Relaxed structures: Ru3NiPt2Al6

Films of Ru3NiPt2Al6 with (010) faces were cut to different thicknesses. Each has the bulk's composition, and bare surfaces. Indices refer to the conventional cell of the ordered crystal (Cmmm). On the tetragonal axes of the simpler crystal in which Ni and Pt aren't told apart, (010) is of the type {110}. The in-plane lattice was held at the bulk's, and all atoms relaxed.

Ru3NiPt2Al6 (Cmmm), relaxed in PBEsol (VASP):
{"group": "Cmmm", "cell": {"a": 4.265, "b": 12.809, "c": 5.832}, "sites": [["Al", "4k", 0, 0, 0.2599], ["Al", "8n", 0, 0.3355, 0.2618], ["Ni", "2b", 0, 0.5, 0], ["Pt", "4i", 0, 0.1638, 0], ["Ru", "2c", 0, 0.5, 0.5], ["Ru", "4j", 0, 0.1668, 0.5]]}

The (010) surface of Ru3NiPt2Al6 (Cmmm), 6.4 Å film, relaxed in r2SCAN (VASP):
12
Lattice="5.8468 0 0 0 4.2704 0 0 0 17.2742" pbc="T T F"
Al 1.481 0 6.526
Al 4.365 0 6.526
Ru 2.923 2.135 6.539
Pt 0 2.135 6.64
Ni 0 0 8.637
Ru 2.923 0 8.637
Al 1.528 2.135 8.637
Al 4.318 2.135 8.637
Pt 0 2.135 10.635
Al 1.481 0 10.748
Al 4.365 0 10.748
Ru 2.923 2.135 10.735

The (010) surface of Ru3NiPt2Al6 (Cmmm), 6.4 Å film, relaxed in PBEsol (VASP):
12
Lattice="5.8319 0 0 0 4.2649 0 0 0 17.2742" pbc="T T F"
Al 1.48 0 6.515
Al 4.352 0 6.515
Pt 0 2.132 6.635
Ru 2.916 2.132 6.551
Ni 0 0 8.637
Ru 2.916 0 8.637
Al 1.516 2.132 8.637
Al 4.316 2.132 8.637
Pt 0 2.132 10.639
Ru 2.916 2.132 10.723
Al 1.48 0 10.759
Al 4.352 0 10.759

The (010) surface of Ru3NiPt2Al6 (Cmmm), 12.8 Å film, relaxed in r2SCAN (VASP):
24
Lattice="5.8468 0 0 0 4.2704 0 0 0 23.6791" pbc="T T F"
Al 1.478 0 6.541
Al 4.368 0 6.541
Ru 2.923 2.135 6.513
Pt 0 2.135 6.623
Al 1.529 2.135 8.603
Al 4.318 2.135 8.603
Ru 2.923 0 8.654
Ni 0 0 8.754
Pt 0 2.135 10.715
Al 1.545 0 10.766
Al 4.302 0 10.766
Ru 2.923 2.135 10.759
Ru 2.923 0 12.92
Al 1.545 2.135 12.913
Al 4.302 2.135 12.913
Pt 0 0 12.964
Ni 0 2.135 14.925
Ru 2.923 2.135 15.026
Al 1.529 0 15.076
Al 4.318 0 15.076
Pt 0 0 17.056
Al 1.478 2.135 17.138
Al 4.368 2.135 17.138
Ru 2.923 0 17.166

The (010) surface of Ru3NiPt2Al6 (Cmmm), 12.8 Å film, relaxed in PBEsol (VASP):
24
Lattice="5.8319 0 0 0 4.2649 0 0 0 23.6791" pbc="T T F"
Al 1.478 0 6.528
Al 4.354 0 6.528
Ru 2.916 2.132 6.536
Pt 0 2.132 6.628
Al 1.519 2.132 8.617
Al 4.313 2.132 8.617
Ru 2.916 0 8.658
Ni 0 0 8.752
Pt 0 2.132 10.729
Al 1.538 0 10.761
Al 4.294 0 10.761
Ru 2.916 2.132 10.763
Ru 2.916 0 12.916
Al 1.538 2.132 12.918
Al 4.294 2.132 12.918
Pt 0 0 12.95
Ni 0 2.132 14.928
Ru 2.916 2.132 15.021
Al 1.519 0 15.062
Al 4.313 0 15.062
Pt 0 0 17.051
Ru 2.916 0 17.144
Al 1.478 2.132 17.151
Al 4.354 2.132 17.151

The (010) surface of Ru3NiPt2Al6 (Cmmm), 19.2 Å film, relaxed in r2SCAN (VASP):
36
Lattice="5.8468 0 0 0 4.2704 0 0 0 30.084" pbc="T T F"
Al 1.478 0 6.532
Al 4.369 0 6.532
Ru 2.923 2.135 6.514
Pt 0 2.135 6.617
Ru 2.923 0 8.646
Al 1.528 2.135 8.603
Al 4.318 2.135 8.603
Ni 0 0 8.739
Pt 0 2.135 10.699
Al 1.541 0 10.755
Al 4.306 0 10.755
Ru 2.923 2.135 10.763
Ru 2.923 0 12.907
Al 1.534 2.135 12.925
Al 4.313 2.135 12.925
Pt 0 0 12.952
Al 1.524 0 15.042
Al 4.323 0 15.042
Ni 0 2.135 15.042
Ru 2.923 2.135 15.042
Pt 0 0 17.132
Ru 2.923 0 17.177
Al 1.534 2.135 17.159
Al 4.313 2.135 17.159
Al 1.541 0 19.328
Al 4.306 0 19.328
Ru 2.923 2.135 19.321
Pt 0 2.135 19.385
Ni 0 0 21.345
Ru 2.923 0 21.438
Al 1.528 2.135 21.481
Al 4.318 2.135 21.481
Pt 0 2.135 23.467
Al 1.478 0 23.551
Al 4.369 0 23.551
Ru 2.923 2.135 23.57

The (010) surface of Ru3NiPt2Al6 (Cmmm), 19.2 Å film, relaxed in PBEsol (VASP):
36
Lattice="5.8319 0 0 0 4.2649 0 0 0 30.084" pbc="T T F"
Al 1.477 0 6.52
Al 4.355 0 6.52
Ru 2.916 2.132 6.534
Pt 0 2.132 6.622
Ru 2.916 0 8.65
Al 1.519 2.132 8.617
Al 4.313 2.132 8.617
Ni 0 0 8.739
Pt 0 2.132 10.716
Al 1.535 0 10.753
Al 4.297 0 10.753
Ru 2.916 2.132 10.768
Pt 0 0 12.942
Ru 2.916 0 12.909
Al 1.527 2.132 12.93
Al 4.305 2.132 12.93
Al 1.515 0 15.042
Al 4.317 0 15.042
Ni 0 2.132 15.042
Ru 2.916 2.132 15.042
Pt 0 0 17.142
Ru 2.916 0 17.175
Al 1.527 2.132 17.154
Al 4.305 2.132 17.154
Al 1.535 0 19.331
Al 4.297 0 19.331
Ru 2.916 2.132 19.315
Pt 0 2.132 19.368
Ni 0 0 21.345
Ru 2.916 0 21.434
Al 1.519 2.132 21.467
Al 4.313 2.132 21.467
Pt 0 2.132 23.462
Al 1.477 0 23.564
Al 4.355 0 23.564
Ru 2.916 2.132 23.55
